Relaxed structures: MgGeO3

In MgGeO3, one O atom in 18 (4-fold site) was replaced by P, S or Se. All runs used one cell of 30 atoms, in which the atoms and the lattice relaxed.

MgGeO3 (Cmcm), relaxed in r2SCAN+D3(BJ)-ATM (our DFT code):
{"group": "Cmcm", "cell": {"a": 2.804, "b": 9.315, "c": 6.915}, "sites": [["Ge", "4a", 0, 0, 0], ["Mg", "4c", 0, 0.2596, 0.25], ["O", "4c", 0, 0.0832, 0.75], ["O", "8f", 0, 0.3688, 0.5601]]}

P substituting for O (4-fold site) in MgGeO3 (Cmcm), 1 in 18, spin-polarized, relaxed in HSE06 (our DFT code):
30
Lattice="4.205 -4.8619 -0.2484 -4.2441 -4.896 -0.2475 -0.0003 -0.3701 -7.2897" pbc="T T T"
O -0.127 -3.993 -7.273
O 2.899 -3.985 -7.274
O -2.852 -4.083 -7.15
Mg -0.175 -7.833 -6.278
Mg -1.165 -2.869 -5.999
P 1.372 -6.064 -5.584
O -1.364 -5.931 -5.639
O -0.049 -1.076 -5.376
Mg 1.439 -2.335 -4.955
O 2.827 -3.782 -4.353
O -2.852 -3.992 -4.348
O -0.054 -3.774 -4.334
Ge -1.397 -5.08 -3.871
Ge 4.165 -5.085 -3.888
Ge 1.385 -4.898 -3.667
O -2.826 -6.33 -3.38
O -0.048 -6.195 -3.221
O 2.811 -6.195 -3.222
Mg 1.351 -7.709 -2.919
O -0.041 -9.046 -2.396
O -1.454 -4.172 -2.134
Mg -1.365 -7.414 -1.986
O 1.383 -4.04 -2.036
Mg -0.147 -2.576 -1.758
O 2.896 -6.091 -0.652
O -2.832 -6.139 -0.634
O -0.115 -6.106 -0.647
Ge -4.206 -4.905 -0.378
Ge -1.464 -4.901 -0.305
Ge 1.39 -4.831 -0.34

S substituting for O (4-fold site) in MgGeO3 (Cmcm), 1 in 18, relaxed in HSE06 (our DFT code):
30
Lattice="4.236 -4.8115 -0.1937 -4.236 -4.8115 -0.1937 0 -0.2929 -7.2544" pbc="T T T"
O -2.839 -3.902 -7.052
O -0.083 -3.871 -7.132
O 2.877 -3.871 -7.132
Mg -0.252 -7.519 -6.106
Mg -1.19 -2.708 -5.912
O -1.44 -5.806 -5.569
S 1.397 -5.974 -5.528
O -0.002 -0.994 -5.375
Mg 1.397 -2.302 -4.91
O -0.015 -3.711 -4.266
O 2.809 -3.711 -4.266
O -2.839 -3.834 -4.238
Ge -1.398 -4.965 -3.807
Ge 4.192 -4.965 -3.807
Ge 1.397 -4.835 -3.591
O -2.839 -6.188 -3.306
O -0.019 -6.078 -3.172
O 2.813 -6.078 -3.172
Mg 1.397 -7.571 -2.694
O -0.02 -8.885 -2.241
O -1.422 -4.074 -2.048
O 1.397 -3.967 -1.958
Mg -1.344 -7.306 -1.88
Mg -0.098 -2.495 -1.686
O -2.839 -6.038 -0.604
O -0.105 -6.018 -0.598
O 2.899 -6.018 -0.598
Ge 1.397 -4.781 -0.276
Ge -4.21 -4.812 -0.236
Ge -1.468 -4.812 -0.236

S substituting for O (4-fold site) in MgGeO3 (Cmcm), 1 in 18, relaxed in PBEsol (VASP):
30
Lattice="4.2598 -4.8175 -0.1859 -4.2598 -4.8175 -0.1859 0 -0.2814 -7.2534" pbc="T T T"
O -0.08 -3.849 -7.119
O 2.889 -3.849 -7.119
O -2.855 -3.875 -7.048
Mg -0.234 -7.534 -6.073
Mg -1.216 -2.716 -5.887
O -1.443 -5.808 -5.57
S 1.405 -5.965 -5.512
O -0.008 -0.99 -5.384
Mg 1.405 -2.31 -4.958
O -0.023 -3.685 -4.257
O 2.832 -3.685 -4.257
O -2.855 -3.805 -4.238
Ge -1.408 -4.964 -3.797
Ge 4.217 -4.964 -3.797
Ge 1.405 -4.828 -3.586
O -2.855 -6.206 -3.306
O -0.022 -6.096 -3.164
O 2.831 -6.096 -3.164
Mg 1.405 -7.565 -2.642
O -0.022 -8.893 -2.224
O -1.428 -4.075 -2.038
O 1.405 -3.953 -1.952
Mg -1.358 -7.311 -1.882
Mg -0.092 -2.493 -1.696
O -2.855 -6.07 -0.59
O -0.099 -6.047 -0.591
O 2.909 -6.047 -0.591
Ge 1.405 -4.786 -0.264
Ge -4.239 -4.825 -0.221
Ge -1.471 -4.825 -0.221

S substituting for O (4-fold site) in MgGeO3 (Cmcm), 1 in 18, relaxed in r2SCAN (our DFT code):
30
Lattice="4.245 -4.8091 -0.1864 -4.245 -4.8091 -0.1864 0 -0.2817 -7.257" pbc="T T T"
O -0.079 -3.853 -7.125
O 2.879 -3.853 -7.125
O -2.845 -3.881 -7.045
Mg -0.243 -7.516 -6.087
Mg -1.202 -2.707 -5.9
O -1.444 -5.796 -5.569
S 1.4 -5.958 -5.524
O -0.001 -0.987 -5.383
Mg 1.4 -2.303 -4.931
O -0.02 -3.692 -4.259
O 2.82 -3.692 -4.259
O -2.845 -3.814 -4.231
Ge -1.402 -4.955 -3.798
Ge 4.202 -4.955 -3.798
Ge 1.4 -4.827 -3.59
O -2.845 -6.187 -3.304
O -0.022 -6.077 -3.167
O 2.822 -6.077 -3.167
Mg 1.4 -7.555 -2.662
O -0.02 -8.877 -2.224
O -1.425 -4.068 -2.037
O 1.4 -3.96 -1.956
Mg -1.352 -7.296 -1.876
Mg -0.093 -2.487 -1.689
O -2.845 -6.044 -0.6
O -0.104 -6.025 -0.594
O 2.904 -6.025 -0.594
Ge 1.4 -4.778 -0.271
Ge -4.221 -4.813 -0.225
Ge -1.469 -4.813 -0.225

S substituting for O (4-fold site) in MgGeO3 (Cmcm), 1 in 18, relaxed in r2SCAN+D3(BJ)-ATM (our DFT code):
30
Lattice="4.2363 -4.7925 -0.1815 -4.2363 -4.7925 -0.1815 0 -0.2742 -7.2327" pbc="T T T"
O -0.076 -3.83 -7.094
O 2.87 -3.83 -7.094
O -2.839 -3.858 -7.015
Mg -0.236 -7.49 -6.053
Mg -1.206 -2.698 -5.871
O -1.441 -5.77 -5.551
S 1.397 -5.929 -5.5
O -0.001 -0.978 -5.37
Mg 1.397 -2.297 -4.933
O -2.839 -3.79 -4.213
O -0.024 -3.671 -4.241
O 2.818 -3.671 -4.241
Ge -1.401 -4.934 -3.78
Ge 4.195 -4.934 -3.78
Ge 1.397 -4.805 -3.576
O -2.839 -6.165 -3.293
O -0.024 -6.056 -3.153
O 2.818 -6.056 -3.153
Mg 1.397 -7.52 -2.629
O -0.02 -8.846 -2.205
O -1.422 -4.054 -2.024
Mg -1.352 -7.268 -1.866
O 1.397 -3.941 -1.947
Mg -0.091 -2.475 -1.685
O -2.839 -6.029 -0.595
O -0.099 -6.008 -0.59
O 2.893 -6.008 -0.59
Ge 1.397 -4.761 -0.267
Ge -4.215 -4.799 -0.217
Ge -1.464 -4.799 -0.217
